Relaxed structures: In2NP

Films of In2NP with (11-20) faces were cut to different thicknesses. Each has the bulk's composition, and bare surfaces. Indices refer to the conventional cell of the ordered crystal (P3m1). The in-plane lattice was held at the bulk's, and all atoms relaxed.

The (11-20) surface of In2NP (P3m1), 3.9 Å film, relaxed in PBE:
8
Lattice="6.4416 0 0 0 6.7188 0 0 0 14.9396" pbc="T T F"
P 2.336 5.441 5.954
In 0.063 5.31 6.995
N 5.463 3.525 7.104
In 3.411 3.641 7.331
In 3.411 0.281 7.608
N 5.463 0.166 7.836
In 0.063 1.951 7.945
P 2.336 2.082 8.986

The (11-20) surface of In2NP (P3m1), 5.8 Å film, relaxed in PBE:
12
Lattice="6.4416 0 0 0 6.7188 0 0 0 16.8792" pbc="T T F"
P 2.402 5.825 6.08
N 5.534 3.397 6.733
In 3.459 3.625 6.664
In 0.056 5.267 6.862
In 6.116 2.124 8.44
P 2.306 2.186 8.44
In 3.349 6.573 8.44
N 5.588 6.64 8.44
In 0.056 5.267 10.017
N 5.534 3.397 10.146
In 3.459 3.625 10.216
P 2.402 5.825 10.799

The (11-20) surface of In2NP (P3m1), 7.8 Å film, relaxed in PBE:
16
Lattice="6.4416 0 0 0 6.7188 0 0 0 18.8188" pbc="T T F"
P 2.395 5.756 5.932
In 3.454 3.66 6.797
N 5.525 3.489 6.961
In 0.144 5.311 7.005
In 3.394 6.628 8.179
N 5.59 6.671 8.41
In 6.147 2.131 8.486
P 2.338 2.188 8.512
P 2.338 5.547 10.307
In 6.147 5.49 10.333
N 5.59 3.312 10.409
In 3.394 3.269 10.64
In 0.144 1.951 11.814
N 5.525 0.129 11.858
In 3.454 0.301 12.022
P 2.395 2.397 12.886

The (11-20) surface of In2NP (P3m1), 9.7 Å film, relaxed in PBE:
20
Lattice="6.4416 0 0 0 6.7188 0 0 0 20.7584" pbc="T T F"
P 2.406 5.822 5.971
In 3.507 3.694 6.677
N 5.557 3.506 6.971
In 0.179 5.317 7.074
In 3.399 6.622 8.25
P 2.328 2.187 8.308
In 6.168 2.154 8.539
N 5.599 6.675 8.524
In 3.356 3.261 10.379
N 5.562 3.278 10.379
In 6.134 5.498 10.379
P 2.352 5.594 10.379
In 6.168 2.154 12.22
N 5.599 6.675 12.235
P 2.328 2.187 12.451
In 3.399 6.622 12.508
In 0.179 5.317 13.684
N 5.557 3.506 13.787
In 3.507 3.694 14.081
P 2.406 5.822 14.788
